Crystal record: Sr2Nb2S7 (Cmc21)

Sr2Nb2S7 was derived from Sr2Nb2O7 (Cmc21) by replacing O by S.

How was it computed?
Structure relaxed by PBEsol in our DFT code. Also run on that structure: the hybrid HSE06 (VASP). Relaxed separately: the machine-learned potential MACE-MPA-0.

Computing times, on virtual CPUs of a shared AMD EPYC server
Method | k-points | One run
PBEsol (our DFT code) | 5×4×5 | 2.5 min on 1 CPU
r2SCAN (our DFT code) | 5×4×5 | 79 s on 2 CPUs
TASK (VASP) | 5×4×5 | not given
HSE06 (VASP) | 3×2×3 | not given
MACE-MPA-0 | n/a | under 1 s on 1 CPU
One run is the wall time to compute the 22-atom cell from scratch, at fixed geometry with those k-points, plus any analysis of its bands, orbitals and charges, which differs between methods.

A machine-learned potential finds that this structure, once disturbed, distorts and gains at least 34 meV per atom. The formation energy's elemental references include the S8 molecule.

What does the calculation predict?
Property | Method and value
Band gap (eV) | PBEsol gives 0.30, HSE06 gives 0.93
Formation energy (eV/atom) | PBEsol gives −1.308, MACE-MPA-0 gives −1.258
Volume per atom (Å³) | PBEsol gives 22.77, MACE-MPA-0 gives 25.05
Bulk modulus (GPa) | MACE-MPA-0 gives 42

In PBEsol the gap is indirect; the valence edge is mainly S p; the conduction edge is mainly Nb d and S p.

What is known of its stability?
At 0 K, PBEsol finds it unstable, with imaginary vibration at the zone centre (down to 111i cm⁻¹).

Where are the atoms?
{"space_group": "Cmc21 (No. 36)", "abc_angstrom": [4.828, 30.814, 6.735], "angles": [90, 90, 90], "sites": [["S", "4a", 0, 0.0486, 0.477], ["S", "4a", 0, 0.1503, 0.9761], ["S", "4a", 0, 0.273, 0.3131], ["S", "4a", 0, 0.6989, 0.3115], ["S", "4a", 0, 0.3758, 0.151], ["S", "4a", 0, 0.5918, 0.1725], ["S", "4a", 0, 0.4848, 0.2946], ["Sr", "4a", 0, 0.0501, 0.0168], ["Sr", "4a", 0, 0.1976, 0.5897], ["Nb", "4a", 0, 0.6661, 0.017], ["Nb", "4a", 0, 0.5584, 0.4991]]}